Relaxed structures: Rb2TeBr6

In Rb2TeBr6, a fraction x of the Rb atoms was replaced by Cs. Every composition used one cell of 9 atoms with 2 of these sites, and the atoms and the lattice relaxed.

Rb2TeBr6 (Fm-3m), relaxed in SCAN (GPAW):
{"group": "Fm-3m", "cell": {"a": 10.807}, "sites": [["Br", "24e", 0, 0, 0.2511], ["Rb", "8c", 0.25, 0.25, 0.25], ["Te", "4a", 0, 0, 0]]}

Rb2TeBr6 (Fm-3m), relaxed in PBEsol (SIESTA):
{"group": "Fm-3m", "cell": {"a": 10.742}, "sites": [["Br", "24e", 0, 0, 0.2544], ["Rb", "8c", 0.25, 0.25, 0.25], ["Te", "4a", 0, 0, 0]]}

CsRbTeBr6 (F-43m), relaxed in SCAN (GPAW):
{"group": "F-43m", "cell": {"a": 10.903}, "sites": [["Br", "24f", 0, 0, 0.2493], ["Cs", "4c", 0.25, 0.25, 0.25], ["Rb", "4d", 0.25, 0.25, 0.75], ["Te", "4a", 0, 0, 0]]}

CsRbTeBr6 (F-43m), relaxed in PBEsol (SIESTA):
{"group": "F-43m", "cell": {"a": 10.816}, "sites": [["Br", "24f", 0, 0, 0.2531], ["Cs", "4c", 0.25, 0.25, 0.25], ["Rb", "4d", 0.25, 0.25, 0.75], ["Te", "4a", 0, 0, 0]]}

Cs2TeBr6 (Fm-3m), relaxed in PBE (VASP):
{"group": "Fm-3m", "cell": {"a": 11.324}, "sites": [["Br", "24e", 0, 0, 0.242], ["Cs", "8c", 0.25, 0.25, 0.25], ["Te", "4a", 0, 0, 0]]}

Cs2TeBr6 (Fm-3m), relaxed in SCAN (GPAW):
{"group": "Fm-3m", "cell": {"a": 10.993}, "sites": [["Br", "24e", 0, 0, 0.2476], ["Cs", "8c", 0.25, 0.25, 0.25], ["Te", "4a", 0, 0, 0]]}

Cs2TeBr6 (Fm-3m), relaxed in PBEsol (SIESTA):
{"group": "Fm-3m", "cell": {"a": 10.886}, "sites": [["Br", "24e", 0, 0, 0.2517], ["Cs", "8c", 0.25, 0.25, 0.25], ["Te", "4a", 0, 0, 0]]}
